Relaxed structures: Ca3MnN3

In Ca3MnN3, one N atom in 12 (5-fold site) was replaced by C or O. All runs used one cell of 28 atoms, in which the atoms and the lattice relaxed.

Ca3MnN3 (Cmcm), spin-polarized, relaxed in HSE06:
{"group": "Cmcm", "cell": {"a": 8.359, "b": 10.206, "c": 5.004}, "sites": [["Ca", "4c", 0, 0.1071, 0.75], ["Ca", "8g", 0.2135, 0.3843, 0.75], ["Mn", "4c", 0, 0.3005, 0.25], ["N", "4c", 0, 0.1255, 0.25], ["N", "8g", 0.1915, 0.3741, 0.25]]}

C substituting for N (5-fold site) in Ca3MnN3 (Cmcm), 1 in 12, spin-polarized, relaxed in HSE06:
28
Lattice="4.1701 5.106 -5.0075 -4.2099 5.1386 5.0075 4.1701 5.106 5.0075" pbc="T T T"
N 4.157 6.389 -3.748
Ca 1.809 3.837 -1.252
Ca 4.218 6.189 -1.252
C 1.433 6.445 -1.252
N 1.603 3.808 1.246
N 4.157 6.389 1.245
Ca -0.015 9.143 1.241
Ca 2.352 11.429 1.24
Ca 5.93 11.377 1.217
Mn -0.007 3.075 1.253
Ca 1.76 6.271 1.287
Mn 4.163 8.181 1.25
N 5.774 8.914 1.258
N 2.578 8.964 1.257
Ca 1.772 3.912 3.756
Ca -1.818 3.961 3.756
Ca 4.143 6.199 3.756
N -1.621 6.445 3.756
N 1.583 6.388 3.756
Mn -0.004 7.166 3.756
N 0.002 8.947 3.756
Ca 2.411 9.082 3.756
N 2.488 11.57 3.756
Mn 4.088 12.297 3.756
N 2.578 8.964 6.254
Ca -0.015 9.143 6.27
Ca 2.352 11.429 6.271
N -0.045 8.997 8.763

C substituting for N (5-fold site) in Ca3MnN3 (Cmcm), 1 in 12, spin-polarized, relaxed in PBEsol:
28
Lattice="4.1192 5.0491 -4.98 -4.1552 5.0787 4.98 4.1192 5.0491 4.98" pbc="T T T"
N 4.112 6.319 -3.729
Ca 1.76 3.799 -1.245
Ca 4.154 6.138 -1.245
C 1.443 6.364 -1.245
Mn -0.003 3.035 1.246
N 1.59 3.773 1.243
N 4.112 6.319 1.239
Mn 4.116 8.084 1.244
N 5.709 8.822 1.247
Ca -0.013 9.026 1.237
Ca 2.347 11.299 1.234
Ca 5.843 11.261 1.217
Ca 1.724 6.211 1.273
N 2.543 8.863 1.251
Ca -1.776 3.901 3.735
Ca 1.726 3.871 3.735
Ca 4.099 6.146 3.735
N 1.572 6.32 3.735
N -1.606 6.36 3.735
Mn -0.006 7.089 3.735
N 0 8.844 3.735
Ca 2.399 8.964 3.735
N 2.452 11.424 3.735
Mn 4.035 12.161 3.735
N 2.543 8.863 6.219
Ca -0.013 9.026 6.233
Ca 2.347 11.299 6.236
N -0.044 8.893 8.715

C substituting for N (5-fold site) in Ca3MnN3 (Cmcm), 1 in 12, spin-polarized, relaxed in r2SCAN:
28
Lattice="4.161 5.0964 -5.0149 -4.1999 5.1283 5.0149 4.161 5.0964 5.0149" pbc="T T T"
N 4.15 6.377 -3.754
Ca 1.792 3.83 -1.254
Ca 4.202 6.187 -1.254
C 1.441 6.426 -1.254
N 1.605 3.804 1.25
N 4.15 6.377 1.247
Ca -0.014 9.118 1.244
Ca 2.357 11.408 1.242
Ca 5.91 11.359 1.221
Mn -0.005 3.067 1.255
Ca 1.749 6.263 1.287
Mn 4.156 8.164 1.253
N 2.569 8.95 1.26
N 5.766 8.9 1.258
Ca -1.805 3.947 3.761
Ca 1.757 3.904 3.761
Ca 4.137 6.196 3.761
N -1.622 6.427 3.761
N 1.585 6.378 3.761
Mn -0.006 7.154 3.761
N 0.001 8.93 3.761
Ca 2.414 9.058 3.761
N 2.479 11.545 3.761
Mn 4.079 12.274 3.761
N 2.569 8.95 6.262
Ca -0.014 9.118 6.278
Ca 2.357 11.408 6.28
N -0.046 8.978 8.776

C substituting for N (5-fold site) in Ca3MnN3 (Cmcm), 1 in 12, spin-polarized, relaxed in r2SCAN+rVV10:
28
Lattice="4.1471 5.0789 -5.0009 -4.187 5.1116 5.0009 4.1471 5.0789 5.0009" pbc="T T T"
N 4.137 6.355 -3.743
Ca 1.781 3.818 -1.25
Ca 4.185 6.167 -1.25
C 1.442 6.4 -1.25
N 1.606 3.793 1.247
N 4.137 6.355 1.243
Mn 4.142 8.138 1.249
Ca -0.015 9.086 1.24
Ca 5.888 11.323 1.217
Ca 2.351 11.37 1.241
Mn -0.005 3.059 1.252
Ca 1.74 6.244 1.284
N 2.554 8.919 1.257
N 5.754 8.872 1.254
Ca -1.796 3.934 3.751
Ca 1.749 3.891 3.751
Ca 4.126 6.177 3.751
N -1.626 6.404 3.751
N 1.584 6.355 3.751
Mn -0.008 7.128 3.751
N -0.002 8.901 3.751
Ca 2.407 9.026 3.751
N 2.463 11.504 3.751
Mn 4.065 12.229 3.751
N 2.554 8.919 6.244
Ca -0.015 9.086 6.261
Ca 2.351 11.37 6.261
N -0.046 8.948 8.752

O substituting for N (5-fold site) in Ca3MnN3 (Cmcm), 1 in 12, spin-polarized, relaxed in HSE06:
28
Lattice="4.2359 5.0738 -4.994 -4.218 5.0586 4.994 4.2359 5.0738 4.994" pbc="T T T"
Ca 1.838 3.89 -1.249
Ca 4.255 6.173 -1.249
O 1.853 6.404 -1.249
N -0.002 1.281 1.236
Mn -0.002 3.065 1.229
N 1.601 3.831 1.225
N 2.604 8.836 1.244
Ca -0.001 9.049 1.239
Ca 2.415 11.293 1.234
Ca 6.076 11.347 1.236
Ca 1.841 6.274 1.261
N 4.234 6.355 1.261
Mn 4.233 8.138 1.268
N 5.837 8.905 1.272
Ca -1.826 3.847 3.746
Ca 1.846 3.869 3.746
Ca 4.245 6.141 3.746
N -1.598 6.347 3.746
N 1.628 6.355 3.746
Mn 0.011 7.081 3.746
N 0.002 8.865 3.746
Ca 2.407 8.945 3.746
N 2.539 11.421 3.746
Mn 4.218 12.066 3.746
N 4.282 13.931 3.746
N 2.604 8.836 6.247
Ca -0.001 9.049 6.252
Ca 2.415 11.293 6.257

O substituting for N (5-fold site) in Ca3MnN3 (Cmcm), 1 in 12, spin-polarized, relaxed in PBEsol:
28
Lattice="4.1729 5.0185 -4.9659 -4.1446 4.9945 4.9659 4.1729 5.0185 4.9659" pbc="T T T"
Ca 1.777 3.861 -1.241
Ca 4.19 6.117 -1.241
O 1.835 6.347 -1.241
N 0.005 1.265 1.235
Mn 0.002 3.023 1.222
N 1.593 3.786 1.223
Ca 1.786 6.209 1.242
N 4.178 6.283 1.248
N 2.558 8.736 1.238
Ca 0.005 8.928 1.233
Ca 2.425 11.164 1.222
Ca 5.959 11.227 1.241
Mn 4.175 8.041 1.261
N 5.766 8.804 1.26
Ca -1.783 3.773 3.724
Ca 1.788 3.834 3.724
Ca 4.184 6.088 3.724
N -1.573 6.256 3.724
N 1.618 6.276 3.724
Mn 0.015 7.004 3.724
N 0.004 8.764 3.724
Ca 2.393 8.834 3.724
N 2.543 11.284 3.724
Mn 4.165 11.949 3.724
N 4.218 13.759 3.724
N 2.558 8.736 6.211
Ca 0.005 8.928 6.216
Ca 2.425 11.164 6.227

O substituting for N (5-fold site) in Ca3MnN3 (Cmcm), 1 in 12, spin-polarized, relaxed in r2SCAN:
28
Lattice="4.2242 5.0651 -4.9987 -4.2011 5.0455 4.9987 4.2242 5.0651 4.9987" pbc="T T T"
Ca 1.817 3.892 -1.25
Ca 4.243 6.168 -1.25
O 1.86 6.395 -1.25
N 0.001 1.277 1.24
Mn -0.001 3.054 1.229
N 1.604 3.824 1.228
N 2.594 8.821 1.245
Ca 0.002 9.021 1.24
Ca 2.427 11.271 1.232
Ca 6.049 11.33 1.248
Ca 1.824 6.265 1.252
N 4.225 6.342 1.259
Mn 4.224 8.119 1.271
N 5.828 8.89 1.272
Ca -1.811 3.824 3.749
Ca 1.826 3.864 3.749
Ca 4.232 6.137 3.749
N -1.593 6.326 3.749
N 1.631 6.34 3.749
Mn 0.014 7.069 3.749
N 0.004 8.848 3.749
Ca 2.413 8.923 3.749
N 2.548 11.395 3.749
Mn 4.209 12.051 3.749
N 4.271 13.899 3.749
N 2.594 8.821 6.253
Ca 0.002 9.021 6.258
Ca 2.427 11.271 6.266

O substituting for N (5-fold site) in Ca3MnN3 (Cmcm), 1 in 12, spin-polarized, relaxed in r2SCAN+rVV10:
28
Lattice="4.2125 5.0473 -4.9847 -4.1865 5.0253 4.9847 4.2125 5.0473 4.9847" pbc="T T T"
Ca 1.81 3.879 -1.246
Ca 4.232 6.149 -1.246
O 1.86 6.371 -1.246
N 0.001 1.272 1.237
Mn 0 3.047 1.226
N 1.606 3.811 1.225
Ca 1.818 6.243 1.247
N 2.58 8.79 1.242
Ca 0.005 8.985 1.236
Ca 2.425 11.232 1.229
Ca 6.03 11.291 1.245
N 4.214 6.319 1.255
Mn 4.212 8.094 1.267
N 5.819 8.858 1.267
Ca -1.8 3.811 3.739
Ca 1.819 3.85 3.739
Ca 4.219 6.117 3.739
N -1.593 6.299 3.739
N 1.636 6.314 3.739
Mn 0.016 7.039 3.739
N 0.006 8.816 3.739
Ca 2.409 8.889 3.739
N 2.54 11.352 3.739
Mn 4.202 12 3.739
N 4.263 13.845 3.739
N 2.58 8.79 6.235
Ca 0.005 8.985 6.241
Ca 2.425 11.232 6.248
